FeBiO4 (I41/a)

The starting structure is a calculated one from the Alexandria database (agm002173205).

Method
The geometry is from r2SCAN (our DFT code, 500 eV cutoff) under symmetry constraints. Values from PBEsol (our DFT code) follow a separate relaxation.

Computing times, on virtual CPUs of a shared AMD EPYC server
Method | k-points | One run
r2SCAN (our DFT code) | 9×9×9 | 2.1 min on 2 CPUs
r2SCAN (VASP) | 9×9×9 | not given
PBEsol (our DFT code) | 9×9×9 | 2.4 min on 1 CPU
r2SCAN-L (VASP) | 9×9×9 | not given
r2SCAN (our DFT code, second run) | 9×9×9 | 81 s on 2 CPUs
HSE06 (our DFT code) | 9×9×9 | 1.7 min on 16 CPUs
PBEsol+DMFT (w2dynamics) | 8×8×8 | not given
One run is the wall time to compute the 12-atom cell from scratch, at fixed geometry with those k-points, plus any analysis of its bands, orbitals and charges, which differs between methods. DMFT's k-points and times are for primitive cells, which can have fewer atoms, and one run covers its bands and all the iterations of its loop.

A machine-learned potential finds that this structure, once disturbed, distorts and gains at least 24 meV per atom. r2SCAN tends to overstate a metal's moments. r2SCAN often misses the gap of magnetic compounds like this one. Bulk FeBiO4 was computed with parallel spins. At its relaxed geometry under PBEsol, the lower of two antiparallel starts ends about 25 meV per magnetic atom higher, and no other order was tried. That test may not hold for r2SCAN, which finds much larger moments. A review of the runs doubts the volume per atom from MACE-MPA-0, as this method may have relaxed the cell to another structure than the given one.

Properties
Formation energy (eV/atom): r2SCAN gives −1.146, PBEsol gives −1.102
Spin moment per atom (μB): r2SCAN gives 0.50, PBEsol gives 0.50
Volume per atom (Å³): r2SCAN gives 12.22, PBEsol gives 12.32
Bulk modulus (GPa): PBEsol gives 122

It has no band gap in r2SCAN, and the states at the Fermi level are mainly O p and Fe d. The hybrid HSE06 in our DFT code disagrees on the spin moment per atom, giving 0.83 μB. Dynamical mean-field theory (PBEsol+DMFT in w2dynamics; U = 7.2 eV and J = 0.82 eV on Fe d; a static U of 8 eV on O p) describes the paramagnet at 600 K. Such results depend on U and J, and some true Mott insulators stay metals. The paramagnet is a bad metal, in which d electrons of Fe scatter too strongly to form quasiparticles, so it has no mass enhancement. It has unscreened d moments of up to 3.1 μB.

Stability
At 0 K, PBEsol finds no imaginary vibration at the zone centre, though the machine-learned potential MACE-MPA-0 finds it unstable against strain.

Structure
The crystal is tetragonal (I41/a). Its primitive cell in extended XYZ format, in Å:
12
Lattice="-2.5485 2.5485 5.6457 2.5485 -2.5485 5.6457 2.5485 2.5485 -5.6457" pbc="T T T"
O 0.798 1.349 4.86
O 1.751 -1.349 3.609
O 1.199 0.798 2.037
O 1.349 -0.798 6.432
O 1.751 1.199 -0.786
O 3.346 1.349 3.609
O 3.898 -0.798 2.037
O 1.199 3.346 0.786
Fe 2.549 0 2.823
Fe 0 0 5.646
Bi 0 2.549 2.823
Bi 0 0 0